Ti3Cu2AgS8 (R-3m)

Ti3Cu2AgS8 was built from Ti3Cu3S8 (R-3m) by replacing 33.3% of the Cu by Ag in an ordered pattern.

We optimised the atoms and lattice with plane-wave PBEsol, keeping the symmetry. For comparison we relaxed it with the hybrid HSE06, the hybrid HISS+SOC and the machine-learned potential PET-MAD-S 1.6.

Computing times, on virtual CPUs of a shared AMD EPYC server
Method | k-points | One run
PBEsol | 6×6×6 | 40 s on 1 CPU
r2SCAN | 6×6×6 | 50 s on 1 CPU
HISS+SOC | 6×6×6 | 4.3 min on 16 CPUs
HSE06 | 6×6×6 | 58 s on 12 CPUs
PET-MAD-S 1.6 | n/a | under 1 s on 1 CPU
PBEsol+DMFT (w2dynamics) | 6×6×6 | not given
One run is the wall time to compute the 14-atom cell from scratch, at fixed geometry with those k-points, plus any analysis of its bands, orbitals and charges, which differs between methods. DMFT's k-points and times are for primitive cells, which can have fewer atoms, and one run covers its bands and all the iterations of its loop.

The formation energy's elemental references include the S8 molecule. HSE06 tends to make a metal's bands too wide and its moments too large, so a GGA is often nearer to measurement. HISS+SOC tends to make a metal's bands too wide and its moments too large, so a GGA is often nearer to measurement. HISS is a doubly range-separated hybrid on PBE, with exact exchange only at middle range. The density of states is a broadened average over interpolated bands, and can be 20% or more from the value at the Fermi level itself.

data_Ti3Cu2AgS8
_symmetry_space_group_name_H-M 'R-3m'
_symmetry_Int_Tables_number 166
_cell_length_a 6.95
_cell_length_b 6.95
_cell_length_c 17.715
_cell_angle_alpha 90
_cell_angle_beta 90
_cell_angle_gamma 120
loop_
_atom_site_label
_atom_site_fract_x
_atom_site_fract_y
_atom_site_fract_z
S1 0 0 0.2467
S2 0.1639 0.3278 0.0907
Ti1 0 0.5 0.5
Ag1 0 0 0
Cu1 0 0 0.3744

At 0 K, PBEsol finds no imaginary vibration at the zone centre, though HSE06 finds a vibration that is very soft or unstable.

Property | PBEsol | HSE06 | HISS+SOC | PET-MAD-S 1.6
Formation energy (eV/atom) | −0.941 | −0.978 | n/a | −1.081
Volume per atom (Å³) | 17.64 | 18.48 | 18.40 | 18.33
Bulk modulus (GPa) | 96 | n/a | n/a | 88
Density of states within 0.4 eV of E_F (states/eV per atom) | 0.41 | 0.24 | 0.23 | n/a
Shear modulus (GPa) | 27 | n/a | n/a | 30
Debye temperature from elasticity (K) | 323 | n/a | n/a | 342

It has no band gap in PBEsol, and the states at the Fermi level are mainly S p and Ti d. It has none in HISS+SOC or HSE06 either. Dynamical mean-field theory (PBEsol+DMFT in w2dynamics; U = 3.7 eV and J = 0.57 eV on Ti d; a static U of 3 eV on S p) describes the paramagnet at 600 K. Such results depend on U and J, and some true Mott insulators stay metals. The paramagnet is a Fermi liquid. It has a mass enhancement of 1.1 and no large unscreened d moment.